Relaxed structures: WMoO6

Sheets with different numbers of (001) layers were taken from layered WMoO6, stacked as in the bulk. Indices refer to the conventional cell of the ordered crystal (Amm2). Each sheet stands free in vacuum, and its atoms and in-plane lattice relaxed.

A sheet of WMoO6 (Amm2), 3 layers, relaxed in rev-vdW-DF2 (VASP):
24
Lattice="3.7514 0 0 0 3.7746 0 0 0 33.6781" pbc="T T F"
O 0 0 6.24
W 0 0 7.946
O 0 1.887 8.249
O 1.876 0 8.462
O 0 0 10.43
O 1.876 1.887 10.67
Mo 1.876 0 10.961
O 1.876 0 12.637
O 0 1.887 13.639
W 0 1.887 15.349
O 0 0 15.641
O 1.876 1.887 15.859
O 0 1.887 17.812
O 1.876 0 18.065
Mo 1.876 1.887 18.352
O 1.876 1.887 20.028
O 0 0 21.046
W 0 0 22.756
O 0 1.887 23.05
O 1.876 0 23.266
O 0 0 25.222
O 1.876 1.887 25.475
Mo 1.876 0 25.759
O 1.876 0 27.436
